Trigonal Si5Ge4Sn from first principles

The starting structure is that of Si (Fd-3m), with 1/10 of the Si replaced by Sn and 2/5 of the Si replaced by Ge in one ordered arrangement.

Structure relaxed by PBE in the program VASP. Relaxed separately: the machine-learned potential PET-OMAD-S.

Computing times, on virtual CPUs of a shared server
Method | k-points | One run
PBE (VASP) | 9×9×9 | 2.5 min on 6 CPUs
PET-OMAD-S | n/a | under 1 s on 1 CPU
One run is the wall time to compute the 10-atom cell from scratch, at fixed geometry with those k-points, plus any analysis of its bands, orbitals and charges, which differs between methods.

The density of states is a broadened average over interpolated bands, and can be 20% or more from the value at the Fermi level itself.

The crystal is trigonal (R3m). Its primitive cell in fractional coordinates:
a, b, c = 4.018, 4.018, 16.657 Å; α, β, γ = 96.93°, 96.93°, 60°
Si 0.9541 0.9541 0.8624
Si 0.302 0.302 0.9061
Si 0.7458 0.7458 0.2375
Si 0.35 0.35 0.05
Si 0.698 0.698 0.094
Ge 0.5545 0.5545 0.6634
Ge 0.905 0.905 0.7151
Ge 0.145 0.145 0.435
Ge 0.095 0.095 0.2849
Sn 0.5006 0.5006 0.5018

Method | Formation energy (eV/atom) | Volume per atom (Å³) | Bulk modulus (GPa) | Density of states at E_F (states/eV per atom)
PBE | 0.066 | 23.07 | n/a | 0.08
PET-OMAD-S | 0.051 | 22.34 | 71 | n/a

It has no band gap in PBE.

At 0 K, PET-OMAD-S finds no imaginary vibration in a supercell of 40 atoms. In PBE it is unstable against its elements.